Computed properties of Sc2FeGaC (P4/mmm)

The starting structure is a calculated one from the Alexandria database (agm001613393).

How was it computed?
We optimised the atoms and lattice with plane-wave r2SCAN in our DFT code, keeping the symmetry. For comparison we relaxed it with the hybrid HSE06 (our DFT code) and PBEsol (our DFT code).

Computing times, on virtual CPUs of a shared AMD EPYC server
Method | k-points | One run
r2SCAN (our DFT code) | 9×9×11 | 31 s on 1 CPU
r2SCAN (VASP) | 9×9×11 | not given
PBEsol (our DFT code) | 9×9×11 | 34 s on 1 CPU
r2SCAN+rVV10 (our DFT code) | 9×9×11 | 22 s on 1 CPU
HISS (our DFT code) | 7×7×9 | 46 s on 4 CPUs
HSE06 (our DFT code) | 7×7×9 | 34 s on 4 CPUs
PBEsol+DMFT (w2dynamics) | 14×10×10 | not given
One run is the wall time to compute the 5-atom cell from scratch, at fixed geometry with those k-points, plus any analysis of its bands, orbitals and charges, which differs between methods. DMFT's k-points and times are for primitive cells, which can have fewer atoms, and one run covers its bands and all the iterations of its loop.

A machine-learned potential finds that this structure, once disturbed, distorts and gains at least 17 meV per atom. The properties listed below are for a state with no moment on Fe. The formation energy's elemental references include diamond-cubic C. HSE06 tends to make a metal's bands too wide and its moments too large, so a GGA is often nearer to measurement. The density of states is a broadened average over interpolated bands, and can be 20% or more from the value at the Fermi level itself.

What does the calculation predict?
Formation energy (eV/atom): r2SCAN gives −0.493, HSE06 gives −0.275, PBEsol gives −0.561
Volume per atom (Å³): r2SCAN gives 14.89, HSE06 gives 14.74, PBEsol gives 14.56
Density of states at E_F (states/eV per atom): r2SCAN gives 0.59, HSE06 gives 0.47, PBEsol gives 0.62
Highest phonon at Γ (cm⁻¹): HSE06 gives 775, PBEsol gives 804

It has no band gap in r2SCAN, and the states at the Fermi level are mainly Fe d and Sc d. It has none in HISS or HSE06 either. Dynamical mean-field theory (PBEsol+DMFT in w2dynamics; U = 6.6 eV and J = 0.82 eV on Fe d) describes the paramagnet at 600 K. Such results depend on U and J. The paramagnet is a Fermi liquid. It has a mass enhancement of 1.4 and no large unscreened d moment.

What is known of its stability?
At 0 K, PBEsol finds no imaginary vibration at the zone centre, though the machine-learned potential PET-OMat-S finds it unstable, with imaginary vibration in a supercell of 80 atoms (down to 76i cm⁻¹).

Where are the atoms?
The crystal is tetragonal (P4/mmm). Its primitive cell in POSCAR format:
Sc2FeGaC
1.0
4.532 0 0
0 4.532 0
0 0 3.6248
C Sc Fe Ga
1 2 1 1
Direct
0 0 0.5
0 0.5 0.5
0.5 0 0.5
0 0 0
0.5 0.5 0